Relaxed structures: NiSi

The outermost plane of Ni on both faces of a (001) film of NiSi was replaced by Co, Pd or Pt. The film has 12 atoms in its cell. They relaxed, at the in-plane lattice that an earlier step gave it.

A (001) film of NiSi, about 8 Å thick, relaxed in PBEsol (VASP):
12
Lattice="5.0815 0 0 0 3.3755 0 0 0 20.2892" pbc="T T F"
Si 4.115 2.532 6.789
Ni 2.646 0.844 7.128
Ni 0.069 0.844 7.771
Si 1.614 2.532 8.24
Si 3.459 0.844 9.288
Ni 5.025 2.532 9.794
Ni 2.484 2.532 10.495
Si 0.918 0.844 11.001
Si 4.154 2.532 12.049
Ni 2.61 0.844 12.518
Ni 0.105 0.844 13.161
Si 1.574 2.532 13.5

A (001) film of NiSi, about 8 Å thick, with Co for the outermost Ni, relaxed in PBEsol (VASP):
12
Lattice="5.0815 0 0 0 3.3755 0 0 0 19.7105" pbc="T T F"
Si 4.059 2.532 6.573
Co 2.654 0.844 6.848
Ni 0.1 0.844 7.469
Si 1.632 2.532 7.935
Si 3.449 0.844 8.963
Ni 5.032 2.532 9.511
Ni 2.492 2.532 10.2
Si 0.909 0.844 10.747
Si 4.173 2.532 11.776
Ni 2.641 0.844 12.242
Co 0.113 0.844 12.863
Si 1.518 2.532 13.137

A (001) film of NiSi, about 8 Å thick, with Pd for the outermost Ni, relaxed in PBEsol (VASP):
12
Lattice="5.0815 0 0 0 3.3755 0 0 0 19.7105" pbc="T T F"
Si 4.386 2.532 6.206
Pd 2.605 0.844 6.633
Ni 0.017 0.844 7.505
Si 1.532 2.532 7.967
Si 3.417 0.844 8.977
Ni 4.969 2.532 9.548
Ni 2.428 2.532 10.162
Si 0.877 0.844 10.733
Si 4.073 2.532 11.743
Ni 2.558 0.844 12.205
Pd 0.064 0.844 13.077
Si 1.845 2.532 13.504

A (001) film of NiSi, about 8 Å thick, with Pt for the outermost Ni, relaxed in PBEsol (VASP):
12
Lattice="5.0815 0 0 0 3.3755 0 0 0 19.7105" pbc="T T F"
Si 4.336 2.532 6.09
Pt 2.609 0.844 6.678
Ni 0.022 0.844 7.427
Si 1.515 2.532 7.964
Si 3.461 0.844 8.974
Ni 4.984 2.532 9.56
Ni 2.444 2.532 10.15
Si 0.92 0.844 10.737
Si 4.055 2.532 11.747
Ni 2.563 0.844 12.284
Pt 0.068 0.844 13.032
Si 1.795 2.532 13.62
